Relaxed structures: ScAgZnAl

Biaxial strain was applied to ScAgZnAl in the (001) plane. Positive strain is tensile. The atoms and the rest of the lattice relaxed, so that the only stress is the imposed one.

ScAgZnAl (F-43m), relaxed in OFR2 (VASP):
{"group": "F-43m", "cell": {"a": 6.429}, "sites": [["Ag", "4c", 0.25, 0.25, 0.25], ["Al", "4b", 0, 0, 0.5], ["Sc", "4a", 0, 0, 0], ["Zn", "4d", 0.25, 0.25, 0.75]]}

ScAgZnAl (F-43m), +1% biaxial strain in the (001) plane, relaxed in r2SCAN (our DFT code):
{"group": "I-4m2", "cell": {"a": 4.618, "c": 6.37}, "sites": [["Ag", "2c", 0, 0.5, 0.25], ["Al", "2b", 0, 0, 0.5], ["Sc", "2a", 0, 0, 0], ["Zn", "2d", 0, 0.5, 0.75]]}

ScAgZnAl (F-43m), +1% biaxial strain in the (001) plane, relaxed in PBEsol (our DFT code):
{"group": "I-4m2", "cell": {"a": 4.589, "c": 6.33}, "sites": [["Ag", "2c", 0, 0.5, 0.25], ["Al", "2b", 0, 0, 0.5], ["Sc", "2a", 0, 0, 0], ["Zn", "2d", 0, 0.5, 0.75]]}

ScAgZnAl (F-43m), +1% biaxial strain in the (001) plane, relaxed in LDA (GPAW):
{"group": "I-4m2", "cell": {"a": 4.533, "c": 6.255}, "sites": [["Ag", "2d", 0, 0.5, 0.75], ["Al", "2b", 0, 0, 0.5], ["Sc", "2a", 0, 0, 0], ["Zn", "2c", 0, 0.5, 0.25]]}

ScAgZnAl (F-43m), +1% biaxial strain in the (001) plane, relaxed in OFR2 (VASP):
{"group": "I-4m2", "cell": {"a": 4.591, "c": 6.328}, "sites": [["Ag", "2d", 0, 0.5, 0.75], ["Al", "2b", 0, 0, 0.5], ["Sc", "2a", 0, 0, 0], ["Zn", "2c", 0, 0.5, 0.25]]}

ScAgZnAl (F-43m), +1% biaxial strain in the (001) plane, relaxed in HSE06 (our DFT code):
{"group": "I-4m2", "cell": {"a": 4.647, "c": 6.404}, "sites": [["Ag", "2d", 0, 0.5, 0.75], ["Al", "2b", 0, 0, 0.5], ["Sc", "2a", 0, 0, 0], ["Zn", "2c", 0, 0.5, 0.25]]}

ScAgZnAl (F-43m), +2% biaxial strain in the (001) plane, relaxed in r2SCAN (our DFT code):
{"group": "I-4m2", "cell": {"a": 4.664, "c": 6.298}, "sites": [["Ag", "2d", 0, 0.5, 0.75], ["Al", "2b", 0, 0, 0.5], ["Sc", "2a", 0, 0, 0], ["Zn", "2c", 0, 0.5, 0.25]]}

ScAgZnAl (F-43m), +2% biaxial strain in the (001) plane, relaxed in PBEsol (our DFT code):
{"group": "I-4m2", "cell": {"a": 4.634, "c": 6.254}, "sites": [["Ag", "2d", 0, 0.5, 0.75], ["Al", "2b", 0, 0, 0.5], ["Sc", "2a", 0, 0, 0], ["Zn", "2c", 0, 0.5, 0.25]]}

ScAgZnAl (F-43m), +2% biaxial strain in the (001) plane, relaxed in LDA (GPAW):
{"group": "I-4m2", "cell": {"a": 4.578, "c": 6.176}, "sites": [["Ag", "2d", 0, 0.5, 0.75], ["Al", "2b", 0, 0, 0.5], ["Sc", "2a", 0, 0, 0], ["Zn", "2c", 0, 0.5, 0.25]]}

ScAgZnAl (F-43m), +2% biaxial strain in the (001) plane, relaxed in OFR2 (VASP):
{"group": "I-4m2", "cell": {"a": 4.637, "c": 6.253}, "sites": [["Ag", "2d", 0, 0.5, 0.75], ["Al", "2b", 0, 0, 0.5], ["Sc", "2a", 0, 0, 0], ["Zn", "2c", 0, 0.5, 0.25]]}

ScAgZnAl (F-43m), +2% biaxial strain in the (001) plane, relaxed in HSE06 (our DFT code):
{"group": "I-4m2", "cell": {"a": 4.693, "c": 6.32}, "sites": [["Ag", "2d", 0, 0.5, 0.75], ["Al", "2b", 0, 0, 0.5], ["Sc", "2a", 0, 0, 0], ["Zn", "2c", 0, 0.5, 0.25]]}

ScAgZnAl (F-43m), +3% biaxial strain in the (001) plane, relaxed in r2SCAN (our DFT code):
{"group": "I-4m2", "cell": {"a": 4.709, "c": 6.233}, "sites": [["Ag", "2c", 0, 0.5, 0.25], ["Al", "2b", 0, 0, 0.5], ["Sc", "2a", 0, 0, 0], ["Zn", "2d", 0, 0.5, 0.75]]}

ScAgZnAl (F-43m), +3% biaxial strain in the (001) plane, relaxed in PBEsol (our DFT code):
{"group": "I-4m2", "cell": {"a": 4.68, "c": 6.187}, "sites": [["Ag", "2d", 0, 0.5, 0.75], ["Al", "2b", 0, 0, 0.5], ["Sc", "2a", 0, 0, 0], ["Zn", "2c", 0, 0.5, 0.25]]}

ScAgZnAl (F-43m), +3% biaxial strain in the (001) plane, relaxed in LDA (GPAW):
{"group": "I-4m2", "cell": {"a": 4.623, "c": 6.106}, "sites": [["Ag", "2d", 0, 0.5, 0.75], ["Al", "2b", 0, 0, 0.5], ["Sc", "2a", 0, 0, 0], ["Zn", "2c", 0, 0.5, 0.25]]}

ScAgZnAl (F-43m), +3% biaxial strain in the (001) plane, relaxed in OFR2 (VASP):
{"group": "I-4m2", "cell": {"a": 4.682, "c": 6.189}, "sites": [["Ag", "2d", 0, 0.5, 0.75], ["Al", "2b", 0, 0, 0.5], ["Sc", "2a", 0, 0, 0], ["Zn", "2c", 0, 0.5, 0.25]]}

ScAgZnAl (F-43m), +3% biaxial strain in the (001) plane, relaxed in HSE06 (our DFT code):
{"group": "I-4m2", "cell": {"a": 4.739, "c": 6.253}, "sites": [["Ag", "2c", 0, 0.5, 0.25], ["Al", "2b", 0, 0, 0.5], ["Sc", "2a", 0, 0, 0], ["Zn", "2d", 0, 0.5, 0.75]]}

ScAgZnAl (F-43m), +3% biaxial strain in the (001) plane, other dimensions held, relaxed in r2SCAN (our DFT code):
{"group": "I-4m2", "cell": {"a": 4.709, "c": 6.466}, "sites": [["Ag", "2c", 0, 0.5, 0.25], ["Al", "2b", 0, 0, 0.5], ["Sc", "2a", 0, 0, 0], ["Zn", "2d", 0, 0.5, 0.75]]}

ScAgZnAl (F-43m), +3% biaxial strain in the (001) plane, other dimensions held, relaxed in PBEsol (our DFT code):
{"group": "I-4m2", "cell": {"a": 4.68, "c": 6.426}, "sites": [["Ag", "2d", 0, 0.5, 0.75], ["Al", "2b", 0, 0, 0.5], ["Sc", "2a", 0, 0, 0], ["Zn", "2c", 0, 0.5, 0.25]]}

ScAgZnAl (F-43m), +3% biaxial strain in the (001) plane, other dimensions held, relaxed in LDA (GPAW):
{"group": "I-4m2", "cell": {"a": 4.623, "c": 6.347}, "sites": [["Ag", "2d", 0, 0.5, 0.75], ["Al", "2b", 0, 0, 0.5], ["Sc", "2a", 0, 0, 0], ["Zn", "2c", 0, 0.5, 0.25]]}

ScAgZnAl (F-43m), +3% biaxial strain in the (001) plane, other dimensions held, relaxed in OFR2 (VASP):
{"group": "I-4m2", "cell": {"a": 4.682, "c": 6.429}, "sites": [["Ag", "2d", 0, 0.5, 0.75], ["Al", "2b", 0, 0, 0.5], ["Sc", "2a", 0, 0, 0], ["Zn", "2c", 0, 0.5, 0.25]]}

ScAgZnAl (F-43m), +3% biaxial strain in the (001) plane, other dimensions held, relaxed in HSE06 (our DFT code):
{"group": "I-4m2", "cell": {"a": 4.739, "c": 6.506}, "sites": [["Ag", "2c", 0, 0.5, 0.25], ["Al", "2b", 0, 0, 0.5], ["Sc", "2a", 0, 0, 0], ["Zn", "2d", 0, 0.5, 0.75]]}
